Orthorhombic Rb3NbSe3Te from first principles

This crystal was modelled from Rb3NbSe3Te (R3m) by rearranging the Se and Te atoms into a pattern of space group Cm.

Method
We optimised the atoms and lattice with plane-wave HSE06 in VASP, keeping the symmetry. We then ran PBEsol+SOC (GPAW) on the result. For comparison we relaxed it with r2SCAN (VASP).

Computing times, on virtual CPUs of a shared Intel Xeon server
Method | k-points | One run
HSE06 (VASP) | 2×2×2 | not given
r2SCAN (VASP) | 3×3×3 | not given
PBEsol+SOC (GPAW) | 3×3×3 | 7.6 min on 2 CPUs
MS2 (GPAW) | 3×3×3 | 19 min on 4 CPUs
MGGAC (VASP) | 3×3×3 | not given
DD-RSH-CAM (VASP) | 2×2×2 | not given
One run is the wall time to compute the 16-atom cell from scratch, at fixed geometry with those k-points, plus any analysis of its bands, orbitals and charges, which differs between methods. One run of DD-RSH-CAM (VASP) leaves out the run for its permittivity. Semilocal runs correct the energies, forces and stresses of HSE06 (VASP) for a coarse k-mesh, and a single run's time leaves them out.

An atom moved by 0.8 Å as the cell relaxed, so its bonds may not be those that it was built with. The HSE06 k-mesh is coarse, which can put its gap about 0.05 eV off.

Structure
data_Rb3NbSe3Te
_symmetry_space_group_name_H-M 'Cmc21'
_symmetry_Int_Tables_number 36
_cell_length_a 10.833
_cell_length_b 13.14
_cell_length_c 8.768
_cell_angle_alpha 90
_cell_angle_beta 90
_cell_angle_gamma 90
loop_
_atom_site_label
_atom_site_fract_x
_atom_site_fract_y
_atom_site_fract_z
Se1 0.3234 0.2447 0.4553
Se2 0 0.602 0.1331
Te1 0 0.0738 0.6451
Rb1 0.2313 0.4919 0.389
Rb2 0 0.2238 0.287
Nb1 0 0.25 0.7952

Properties
Method | Band gap (eV) | Formation energy (eV/atom) | Volume per atom (Å³) | Harmonic-mean electron mass (m_e)
HSE06 | 2.42 | −1.162 | 39.00 | n/a
r2SCAN | 1.90 | −1.247 | 38.35 | 1.097
PBEsol+SOC | 1.50 | n/a | n/a | n/a

In HSE06 the gap is direct in this ordered cell; the valence edge is mainly Te p and Se p; the conduction edge is mainly Nb d. The machine-learned potential PET-OMAD-S+D3(BJ) disagrees on the volume per atom, giving 33.77 Å³. The hybrid DD-RSH-CAM in the program VASP disagrees on the band gap, giving 3.18 eV.

Stability
At 0 K, the machine-learned potential PET-OMAD-S+D3(BJ) finds almost no stiffness against one strain.